AgCo2Al (F-43m)

AgCo2Al was modelled from AgCu2Al (F-43m; itself made from Cu3Al by substitution) by replacing Cu by Co.

Quantum ESPRESSO relaxed the cell in PBEsol, with GBRV 1.5 ultrasoft PBEsol pseudopotentials, cutoffs of 50 Ry for the orbitals and 400 Ry for the density, and Gaussian smearing of 0.1 eV. That geometry also served for r2SCAN (VASP). A copy was also relaxed with the machine-learned potential SevenNet-0.

Computing times, on virtual CPUs of a shared server
Method | k-points | One run
PBEsol (Quantum ESPRESSO) | 10×10×10 | 96 s on 2 CPUs
r2SCAN (VASP) | 10×10×10 | not given
SevenNet-0 | n/a | under 1 s on 1 CPU
One run is the wall time to compute the 4-atom cell from scratch, at fixed geometry with those k-points, plus any analysis of its bands, orbitals and charges, which differs between methods.

A machine-learned potential finds that this structure, once disturbed, distorts and gains at least 47 meV per atom. The density of states is a broadened average over interpolated bands, and can be 20% or more from the value at the Fermi level itself. The Fermi velocity is from interpolated bands, which at times puts it 10 to 20% too low. Bulk AgCo2Al was computed with parallel spins. At its relaxed geometry under PBEsol, one antiparallel start ends about 60 meV per magnetic atom higher, and no other order was tried.

The crystal is cubic (F-43m). Its primitive cell in POSCAR format:
AgCo2Al
1.0
0 2.9441 2.9441
2.9441 0 2.9441
2.9441 2.9441 0
Al Co Ag
1 2 1
Direct
0 0 0
0.5 0.5 0.5
0.25 0.25 0.25
0.75 0.75 0.75

Formation energy (eV/atom): PBEsol gives 0.090, SevenNet-0 gives 0.149
Spin moment per atom (μB): PBEsol gives 0.70, r2SCAN gives 0.87
Volume per atom (Å³): PBEsol gives 12.76, SevenNet-0 gives 13.38
Density of states at E_F (states/eV per atom): PBEsol gives 1.00, r2SCAN gives 0.91
Mean Fermi velocity (10⁵ m/s): PBEsol gives 2.7, r2SCAN gives 3.3

It has no band gap in PBEsol, and the states at the Fermi level are mainly Co d.

At 0 K, SevenNet-0 finds it unstable against strain. In PBEsol it is unstable against its elements.